Relaxed structures: LaYCu2Si2

The outermost plane of Cu on both faces of a (11-20) film of LaYCu2Si2 was replaced by Ni, Ag or Au. The film has 24 atoms in its cell. They relaxed, at the in-plane lattice that an earlier step gave it.

A (11-20) film of LaYCu2Si2, about 8 Å thick (on the ordered crystal's own axes), relaxed in PBEsol:
24
Lattice="7.7766 0 0 0 7.1766 0 0 0 19.2153" pbc="T T F"
Si 2.277 1.317 6.527
La 0 3.588 6.502
Si 5.499 5.86 6.527
Cu 4.867 0.928 6.629
Cu 2.91 6.249 6.629
Y 3.888 3.588 6.708
La 0 0 8.25
Si 5.87 2.344 8.482
Si 1.907 4.832 8.482
Cu 1.898 2.416 8.634
Cu 5.878 4.761 8.634
Y 3.888 0 8.92
Y 3.888 3.588 10.295
Cu 5.878 1.173 10.581
Cu 1.898 6.004 10.581
Si 1.907 1.244 10.733
Si 5.87 5.933 10.733
La 0 3.588 10.965
Y 3.888 0 12.507
Cu 2.91 2.66 12.586
Cu 4.867 4.516 12.586
La 0 0 12.714
Si 5.499 2.271 12.688
Si 2.277 4.905 12.688

A (11-20) film of LaYCu2Si2, about 8 Å thick (on the ordered crystal's own axes), relaxed in r2SCAN:
24
Lattice="7.7766 0 0 0 7.1766 0 0 0 19.2153" pbc="T T F"
La 0 3.588 6.433
Si 2.258 1.322 6.461
Si 5.518 5.855 6.461
Cu 4.858 0.917 6.577
Cu 2.919 6.26 6.577
Y 3.888 3.588 6.681
La 0 0 8.208
Si 5.861 2.351 8.474
Si 1.915 4.825 8.474
Cu 1.912 2.409 8.618
Cu 5.865 4.768 8.618
Y 3.888 0 8.884
Y 3.888 3.588 10.331
Cu 5.865 1.179 10.597
Cu 1.912 5.997 10.597
Si 1.915 1.237 10.741
Si 5.861 5.94 10.741
La 0 3.588 11.007
Y 3.888 0 12.534
Cu 2.919 2.671 12.639
Cu 4.858 4.505 12.639
La 0 0 12.782
Si 5.518 2.266 12.754
Si 2.258 4.91 12.754

A (11-20) film of LaYCu2Si2, about 8 Å thick (on the ordered crystal's own axes), with Ni for the outermost Cu, relaxed in PBEsol:
24
Lattice="7.7766 0 0 0 7.1766 0 0 0 19.2123" pbc="T T F"
La 0 3.588 6.525
Si 2.359 1.205 6.59
Y 3.888 3.588 6.551
Si 5.418 5.971 6.59
Ni 4.724 0.967 6.795
Ni 3.053 6.21 6.795
La 0 0 8.352
Si 5.859 2.313 8.419
Si 1.918 4.864 8.419
Cu 1.895 2.41 8.601
Cu 5.882 4.767 8.601
Y 3.888 0 9.017
Y 3.888 3.588 10.195
Cu 5.882 1.179 10.611
Cu 1.895 5.998 10.611
Si 1.918 1.276 10.793
Si 5.859 5.901 10.793
La 0 3.588 10.86
Ni 3.053 2.622 12.418
Ni 4.724 4.555 12.418
Si 5.418 2.383 12.622
Si 2.359 4.794 12.622
La 0 0 12.688
Y 3.888 0 12.662

A (11-20) film of LaYCu2Si2, about 8 Å thick (on the ordered crystal's own axes), with Ni for the outermost Cu, relaxed in r2SCAN:
24
Lattice="7.7766 0 0 0 7.1766 0 0 0 19.2123" pbc="T T F"
Si 2.351 1.208 6.531
La 0 3.588 6.464
Y 3.888 3.588 6.496
Si 5.426 5.968 6.531
Ni 4.723 0.963 6.746
Ni 3.054 6.214 6.746
La 0 0 8.343
Si 5.843 2.325 8.396
Si 1.934 4.852 8.396
Cu 1.924 2.399 8.583
Cu 5.853 4.778 8.583
Y 3.888 0 8.975
Y 3.888 3.588 10.238
Cu 5.853 1.189 10.629
Cu 1.924 5.987 10.629
Si 1.934 1.263 10.816
Si 5.843 5.913 10.816
La 0 3.588 10.869
Ni 3.054 2.626 12.466
Ni 4.723 4.551 12.466
La 0 0 12.748
Y 3.888 0 12.716
Si 5.426 2.38 12.682
Si 2.351 4.797 12.682

A (11-20) film of LaYCu2Si2, about 8 Å thick (on the ordered crystal's own axes), with Ag for the outermost Cu, relaxed in PBEsol:
24
Lattice="7.7766 0 0 0 7.1766 0 0 0 19.2123" pbc="T T F"
Ag 5.082 0.948 6.369
La 0 3.588 6.428
Ag 2.694 6.229 6.369
Si 2.139 1.451 6.469
Si 5.638 5.725 6.469
Y 3.888 3.588 6.793
La 0 0 8.259
Si 5.896 2.397 8.538
Si 1.88 4.779 8.538
Cu 1.906 2.402 8.652
Cu 5.87 4.775 8.652
Y 3.888 0 8.801
Y 3.888 3.588 10.411
Cu 5.87 1.187 10.561
Cu 1.906 5.99 10.561
Si 1.88 1.191 10.674
Si 5.896 5.986 10.674
La 0 3.588 10.953
Y 3.888 0 12.419
Si 5.638 2.137 12.744
Si 2.139 5.04 12.744
La 0 0 12.784
Ag 2.694 2.64 12.844
Ag 5.082 4.536 12.844

A (11-20) film of LaYCu2Si2, about 8 Å thick (on the ordered crystal's own axes), with Ag for the outermost Cu, relaxed in r2SCAN:
24
Lattice="7.7766 0 0 0 7.1766 0 0 0 19.2123" pbc="T T F"
Ag 5.078 0.944 6.276
Ag 2.698 6.233 6.276
Si 2.124 1.461 6.415
La 0 3.588 6.358
Si 5.653 5.716 6.415
Y 3.888 3.588 6.786
La 0 0 8.217
Si 5.887 2.404 8.54
Si 1.89 4.772 8.54
Cu 1.916 2.395 8.64
Cu 5.861 4.781 8.64
Y 3.888 0 8.747
Y 3.888 3.588 10.465
Cu 5.861 1.193 10.573
Cu 1.916 5.984 10.573
Si 1.89 1.184 10.672
Si 5.887 5.993 10.672
La 0 3.588 10.995
Y 3.888 0 12.426
Si 5.653 2.127 12.797
Si 2.124 5.049 12.797
La 0 0 12.854
Ag 2.698 2.645 12.936
Ag 5.078 4.532 12.936

A (11-20) film of LaYCu2Si2, about 8 Å thick (on the ordered crystal's own axes), with Au for the outermost Cu, relaxed in PBEsol:
24
Lattice="7.7766 0 0 0 7.1766 0 0 0 19.2123" pbc="T T F"
Si 2.147 1.382 6.443
Si 5.63 5.795 6.443
Au 5.497 1.048 6.538
La 0 3.588 6.451
Au 2.279 6.129 6.538
Y 3.888 3.588 6.679
La 0 0 8.398
Cu 1.986 2.336 8.625
Si 5.857 2.493 8.579
Si 1.92 4.684 8.579
Cu 5.79 4.841 8.625
Y 3.888 0 8.707
Y 3.888 3.588 10.506
Si 1.92 1.096 10.633
Cu 5.79 1.253 10.587
Cu 1.986 5.924 10.587
Si 5.857 6.081 10.633
La 0 3.588 10.814
Y 3.888 0 12.533
Au 2.279 2.54 12.675
Au 5.497 4.636 12.675
La 0 0 12.761
Si 5.63 2.207 12.769
Si 2.147 4.97 12.769

A (11-20) film of LaYCu2Si2, about 8 Å thick (on the ordered crystal's own axes), with Au for the outermost Cu, relaxed in r2SCAN:
24
Lattice="7.7766 0 0 0 7.1766 0 0 0 19.2123" pbc="T T F"
Si 2.115 1.386 6.413
La 0 3.588 6.367
Si 5.662 5.791 6.413
Au 5.546 1.051 6.498
Au 2.23 6.126 6.498
Y 3.888 3.588 6.643
La 0 0 8.395
Cu 1.995 2.331 8.616
Si 5.836 2.499 8.568
Si 1.941 4.677 8.568
Cu 5.781 4.845 8.616
Y 3.888 0 8.669
Y 3.888 3.588 10.544
Si 1.941 1.089 10.644
Cu 5.781 1.257 10.596
Cu 1.995 5.92 10.596
Si 5.836 6.088 10.644
La 0 3.588 10.817
Y 3.888 0 12.569
Au 2.23 2.538 12.715
Au 5.546 4.639 12.715
La 0 0 12.845
Si 5.662 2.202 12.799
Si 2.115 4.974 12.799
